Computed properties of WGeSi (Cm)

The starting structure is that of WSi2 (I4/mmm), with 1/2 of the Si replaced by Ge in one ordered arrangement.

Method
PBE: plane-wave DFT (GPAW), gave the structure
PET-OMat-S: machine-learned potential, relaxed for itself

Computing times, on virtual CPUs of a shared server
Method | k-points | One run
PBE (GPAW) | 10×10×10 | 9.3 min on 8 CPUs
PET-OMat-S | n/a | under 1 s on 1 CPU
One run is the wall time to compute the 9-atom cell from scratch, at fixed geometry with those k-points, plus any analysis of its bands, orbitals and charges, which differs between methods.

The density of states is a broadened average over interpolated bands, and can be 20% or more from the value at the Fermi level itself.

Structure
The crystal is monoclinic (Cm). Its primitive cell in extended XYZ format, in Å:
9
Lattice="0.8206 -3.1836 0 5.7651 3.1835 -0.0008 0.8188 1.9086 6.2519" pbc="T T T"
Si 6.537 3.382 4.175
Si 4.98 2.981 6.199
Si 0.853 -1.478 2.094
Ge 4.938 -0.425 2.076
Ge 3.267 -0.856 4.149
Ge 2.478 -1.059 0.038
W 6.558 -0.007 0.004
W 2.431 0.626 2.094
W 4.982 1.284 4.176

Properties
Property | Method and value
Formation energy (eV/atom) | PBE gives −0.113, PET-OMat-S gives −0.105
Volume per atom (Å³) | PBE gives 14.56, PET-OMat-S gives 14.54
Bulk modulus (GPa) | PET-OMat-S gives 186
Density of states at E_F (states/eV per atom) | PBE gives 0.18

It has no band gap in PBE, and the states at the Fermi level are mainly W d.

Stability
At 0 K, PET-OMat-S finds no imaginary vibration in a supercell of 18 atoms.